Tetragonal CdCuTeF from first principles

CdCuTeF was built from CaCuTeF (P4/nmm) by replacing Ca by Cd.

Structure relaxed by r2SCAN in our DFT code. Relaxed separately: the hybrid HSE06 (our DFT code), PBEsol (our DFT code) and the machine-learned potential PET-MAD-S 1.6.

Computing times, on virtual CPUs of a shared AMD EPYC server
Method | k-points | One run
r2SCAN (our DFT code) | 9×9×4 | 59 s on 1 CPU
r2SCAN (VASP) | 9×9×4 | not given
PBEsol (our DFT code) | 9×9×4 | 38 s on 1 CPU
LAK (VASP) | 9×9×4 | not given
SCAN+rVV10 (VASP) | 9×9×4 | not given
HSE06 (our DFT code) | 9×9×4 | 50 s on 8 CPUs
HISS+SOC (our DFT code) | 9×9×4 | 5.8 min on 16 CPUs
PET-MAD-S 1.6 | n/a | under 1 s on 1 CPU
One run is the wall time to compute the 8-atom cell from scratch, at fixed geometry with those k-points, plus any analysis of its bands, orbitals and charges, which differs between methods.

A machine-learned potential finds that this structure, once disturbed, distorts and gains at least 51 meV per atom. HSE06 tends to make a metal's bands too wide and its moments too large, so a GGA is often nearer to measurement. The density of states is a broadened average over interpolated bands, and can be 20% or more from the value at the Fermi level itself.

The crystal is tetragonal (P4/nmm). Its primitive cell in POSCAR format:
CdCuTeF
1.0
-3.9662 0 0
0 -3.9662 0
0 0 9.2429
F Cd Cu Te
2 2 2 2
Direct
0 0 0.5
0.5 0.5 0.5
0.5 0 0.3587
0 0.5 0.6413
0 0 0
0.5 0.5 0
0.5 0 0.8093
0 0.5 0.1907

At 0 K, PBEsol finds almost no stiffness against one strain.

Method | Formation energy (eV/atom) | Volume per atom (Å³) | Density of states at E_F (states/eV per atom) | Highest phonon at Γ (cm⁻¹)
r2SCAN | −0.942 | 18.17 | 0.23 | n/a
HSE06 | −0.928 | 18.35 | 0.09 | 273
PBEsol | −0.782 | 17.69 | 0.27 | 284
PET-MAD-S 1.6 | −0.968 | 18.34 | n/a | 325

It has no band gap in r2SCAN. It has none in HSE06 either.